Relaxed structures: Fe

The outermost plane of Fe on both faces of a (110) film of Fe was replaced by Rh, Pd or Ir. The film has 9 atoms in its cell. They relaxed, at the in-plane lattice that an earlier step gave it.

A (110) film of Fe, about 11 Å thick, relaxed in PBEsol (VASP) (doubtful):
9
Lattice="2.4061 0 0 0 3.4027 0 0 0 22.6242" pbc="T T F"
Fe 1.203 1.701 6.63
Fe 0 0 7.647
Fe 1.203 1.701 8.91
Fe 0 0 10.112
Fe 1.203 1.701 11.312
Fe 0 0 12.512
Fe 1.203 1.701 13.714
Fe 0 0 14.978
Fe 1.203 1.701 15.995

A (110) film of Fe, about 11 Å thick, with Rh for the outermost Fe, spin-polarized, relaxed in PBEsol (VASP) (doubtful):
9
Lattice="2.4061 0 0 0 3.4027 0 0 0 22.3687" pbc="T T F"
Rh 1.203 1.701 6.242
Fe 0 0 7.597
Fe 1.203 1.701 8.759
Fe 0 0 9.989
Fe 1.203 1.701 11.184
Fe 0 0 12.379
Fe 1.203 1.701 13.61
Fe 0 0 14.772
Rh 1.203 1.701 16.127
